Crystal record: MnCu2 (P21/m)

MnCu2 was derived from FeIr2 (Cmcm) by replacing Ir by Cu, then replacing Fe by Mn.

We optimised the atoms and lattice with plane-wave PBEsol in VASP, keeping the symmetry. We then ran r2SCAN (VASP) on the result. For comparison we relaxed it with the machine-learned potential SevenNet-l3i5.

Computing times, on virtual CPUs of a shared Intel Xeon server
Method | k-points | One run
PBEsol (VASP) | 9×6×5 | not given
r2SCAN (VASP) | 9×6×5 | not given
SevenNet-l3i5 | n/a | 1 s on 1 CPU
PBEsol+DMFT (w2dynamics) | 10×10×10 | 8.3 min on 8 CPUs
One run is the wall time to compute the 12-atom cell from scratch, at fixed geometry with those k-points, plus any analysis of its bands, orbitals and charges, which differs between methods. DMFT's k-points and times are for primitive cells, which can have fewer atoms, and one run covers its bands and all the iterations of its loop.

To within 0.02 Å, the relaxed crystal has the higher symmetry Cmcm. In a test of crystals so near a higher symmetry, about one in twenty had stopped over 1 meV per atom short of its minimum. The formation energy's elemental references include antiferromagnetic fcc Mn. The density of states is a broadened average over interpolated bands, and can be 20% or more from the value at the Fermi level itself. Bulk MnCu2 was computed with one antiparallel order, which can lower its symmetry. At its relaxed geometry under PBEsol, the parallel order ends about 330 meV per magnetic atom higher, and no other order was tried.

The crystal is monoclinic (P21/m). Its 12-atom cell in POSCAR format:
MnCu2
1.0
0 3.5406 0
1.8666 0 5.3458
7.4608 0 -0.0049
Mn Cu
4 8
Direct
0.75 0.8401 0.0396
0.25 0.1599 0.4604
0.75 0.8401 0.5396
0.25 0.1599 0.9604
0.75 0.1691 0.2073
0.25 0.8309 0.2927
0.75 0.5017 0.3742
0.25 0.4983 0.1258
0.75 0.1691 0.7073
0.25 0.8309 0.7927
0.75 0.5017 0.8742
0.25 0.4983 0.6258

Formation energy (eV/atom): PBEsol gives 0.094, SevenNet-l3i5 gives 0.093
Volume per atom (Å³): PBEsol gives 11.77, SevenNet-l3i5 gives 12.65
Bulk modulus (GPa): SevenNet-l3i5 gives 96
Density of states within 0.4 eV of E_F (states/eV per atom): PBEsol gives 0.46, r2SCAN gives 0.36

It has no band gap in PBEsol, and the states at the Fermi level are mainly Mn d and Cu d. Dynamical mean-field theory (PBEsol+DMFT in w2dynamics; U = 6 eV and J = 0.76 eV on Mn d) describes the paramagnet at 600 K. Such results depend on U and J. The paramagnet is a bad metal, in which d electrons of Mn scatter too strongly to form quasiparticles, so it has no mass enhancement. It has unscreened d moments of up to 3.3 μB.

At 0 K, SevenNet-l3i5 finds no imaginary vibration in a supercell of 48 atoms. In PBEsol it is unstable against its elements.